Orthorhombic Co8ZnInAl6 from first principles

This crystal was built from Co4GaAl3 (Pmmm) by replacing 50% of the Ga by In in an ordered pattern, then replacing Ga by Zn.

We optimised the atoms and lattice with plane-wave PBEsol in VASP, keeping the symmetry. We then ran r2SCAN (VASP) on the result. For comparison we relaxed it with the machine-learned potential MACE-MPA-0.

Computing times, on virtual CPUs of a shared Intel Xeon server
Method | k-points | One run
PBEsol (VASP) | 7×7×7 | 2.2 min on 8 CPUs
r2SCAN (VASP) | 7×7×7 | 7.5 min on 8 CPUs
MACE-MPA-0 | n/a | under 1 s on 1 CPU
One run is the wall time to compute the 16-atom cell from scratch, at fixed geometry with those k-points, plus any analysis of its bands, orbitals and charges, which differs between methods.

The properties listed below are for a state with no moment on Co. The density of states is a broadened average over interpolated bands, and can be 20% or more from the value at the Fermi level itself.

Property | Method and value
Formation energy (eV/atom) | PBEsol gives −0.439, MACE-MPA-0 gives −0.408
Volume per atom (Å³) | PBEsol gives 11.70, MACE-MPA-0 gives 12.10
Bulk modulus (GPa) | MACE-MPA-0 gives 176
Density of states within 0.4 eV of E_F (states/eV per atom) | PBEsol gives 0.48, r2SCAN gives 0.38

It has no band gap in PBEsol, and the states at the Fermi level are mainly Co d.

At 0 K, MACE-MPA-0 finds no imaginary vibration in a supercell of 64 atoms.

data_Co8ZnInAl6
_symmetry_space_group_name_H-M 'Fmmm'
_symmetry_Int_Tables_number 69
_cell_length_a 5.706
_cell_length_b 8.11
_cell_length_c 16.183
_cell_angle_alpha 90
_cell_angle_beta 90
_cell_angle_gamma 90
loop_
_atom_site_label
_atom_site_fract_x
_atom_site_fract_y
_atom_site_fract_z
Al1 0 0 0.2511
Al2 0 0.2476 0.1265
Co1 0.25 0.25 0
Co2 0.25 0.25 0.25
Co3 0.2457 0 0.1295
In1 0 0 0.5
Zn1 0 0 0